Crystal record: NiCuAl2 (I-4m2)

The starting structure is a calculated one from the Alexandria database (agm003168677).

Our DFT code relaxed the cell in r2SCAN, with our DFT code's soft PAW datasets, plane waves to 500 eV, Gaussian smearing of 0.1 eV. A copy was also relaxed with the hybrid HSE06 (our DFT code), PBEsol (our DFT code) and the machine-learned potential MACE-MPA-0.

Computing times, on virtual CPUs of a shared AMD EPYC server
Method | k-points | One run
r2SCAN (our DFT code) | 10×10×10 | 30 s on 1 CPU
r2SCAN (GPAW) | 10×10×10 | not given
PBEsol (our DFT code) | 10×10×10 | 27 s on 1 CPU
r2SCAN+rVV10 (our DFT code) | 10×10×10 | 26 s on 1 CPU
HSEsol (our DFT code) | 8×8×8 | 60 s on 2 CPUs
HSE06 (our DFT code) | 8×8×8 | 61 s on 2 CPUs
MACE-MPA-0 | n/a | under 1 s on 1 CPU
PBEsol+DMFT (w2dynamics) | 18×18×18 | not given
One run is the wall time to compute the 4-atom cell from scratch, at fixed geometry with those k-points, plus any analysis of its bands, orbitals and charges, which differs between methods. DMFT's k-points and times are for primitive cells, which can have fewer atoms, and one run covers its bands and all the iterations of its loop.

The properties listed below are for a state with no moment on Ni. The Fermi velocity is from interpolated bands, which at times puts it 10 to 20% too low. HSE06 tends to make a metal's bands too wide and its moments too large, so a GGA is often nearer to measurement. The density of states is a broadened average over interpolated bands, and can be 20% or more from the value at the Fermi level itself.

The crystal is tetragonal (I-4m2). Its primitive cell in extended XYZ format, in Å:
4
Lattice="-3.5897 0 0 0 3.5897 0 1.7948 -1.7948 -3.8496" pbc="T T T"
Al -1.795 1.795 -0.006
Al 0 1.795 -1.93
Ni 0 0 -0.006
Cu -1.795 0 -1.93

Formation energy (eV/atom): r2SCAN gives −0.386, HSE06 gives −0.400, PBEsol gives −0.382, MACE-MPA-0 gives −0.378
Volume per atom (Å³): r2SCAN gives 12.40, HSE06 gives 12.56, PBEsol gives 12.36, MACE-MPA-0 gives 12.64
Bulk modulus (GPa): PBEsol gives 150
Density of states at E_F (states/eV per atom): r2SCAN gives 0.30, HSE06 gives 0.26, PBEsol gives 0.31
Shear modulus (GPa): PBEsol gives 54
Highest phonon at Γ (cm⁻¹): HSE06 gives 393, PBEsol gives 404, MACE-MPA-0 gives 372
Mean Fermi velocity (10⁵ m/s): r2SCAN gives 7.2, HSE06 gives 8.8, PBEsol gives 6.9

It has no band gap in r2SCAN. It has none in HSEsol or HSE06 either. The force field EAM disagrees on the volume per atom, giving 14.34 Å³. Dynamical mean-field theory (PBEsol+DMFT in w2dynamics; U = 8.5 eV and J = 0.93 eV on Ni d) describes the paramagnet at 600 K. Such results depend on U and J. The paramagnet is a Fermi liquid. It has a mass enhancement of 1.1 and no large unscreened d moment.

At 0 K, PBEsol finds no imaginary vibration at the zone centre, though HSE06 finds almost no stiffness against one strain.